CaAg2GeSSe3 (P1)

This crystal was derived from SrAg2GeSSe3 (P1) by replacing Sr by Ca.

We optimised the atoms and lattice with plane-wave HSE06 in VASP. We then ran G0W0@r2SCAN (VASP) on the result. For comparison we relaxed it with r2SCAN (VASP).

Computing times, on virtual CPUs of a shared AMD EPYC server
Method | k-points | One run
HSE06 (VASP) | 3×3×3 | 9 min on 16 CPUs
r2SCAN (VASP) | 6×5×5 | 5.3 min on 4 CPUs
G0W0@r2SCAN (VASP) | 2×2×2 | 11 min on 16 CPUs
evGW@r2SCAN (VASP) | 2×2×2 | 19 min on 16 CPUs
One run is the wall time to compute the 8-atom cell from scratch, at fixed geometry with those k-points, plus any analysis of its bands, orbitals and charges, which differs between methods. Semilocal runs correct the energies, forces and stresses of HSE06 (VASP) for a coarse k-mesh, and a single run's time leaves them out.

The G0W0@r2SCAN gap is rough, as its basis and k-mesh aren't fully converged. The formation energy's elemental references include the S8 molecule. The HSE06 k-mesh is coarse, which can put its gap about 0.05 eV off.

Triclinic, P1 (No. 1), with a = 6.273 Å, b = 6.406 Å, c = 6.409 Å, α = 110.7°, β = 113.5°, γ = 101.9°
S (0.159, 0.853, 0.312)
Ge (0.505, 0.821, 0.313)
Se (0.861, 0.172, 0.689), (0.480, 0.791, 0.925), (0.530, 0.461, 0.320)
Ca (0.451, 0.284, 0.789)
Ag (0.968, 0.990, 0.995), (0.017, 0.642, 0.565)

Ca has 1 S at 2.79 and 3 Se at 2.97 to 3.05 Å; Ge has 1 S at 2.22 and 3 Se at 2.35 to 2.38 Å.

Method | Band gap (eV) | Formation energy (eV/atom) | Volume per atom (Å³) | Harmonic-mean hole mass (m_e)
HSE06 | 1.38 | −0.744 | 25.24 | n/a
G0W0@r2SCAN | 1.50 | n/a | n/a | n/a
r2SCAN | 0.47 | −0.750 | 24.46 | 0.37

evGW@r2SCAN tends to overestimate gaps. The self-consistent evGW@r2SCAN in the program VASP gives a band gap of 1.80 eV. PBEsol in the program GPAW disagrees on the band gap, giving 0.00 eV.

At 0 K, the machine-learned potential PET-OMAD-S finds no imaginary vibration in a supercell of 64 atoms.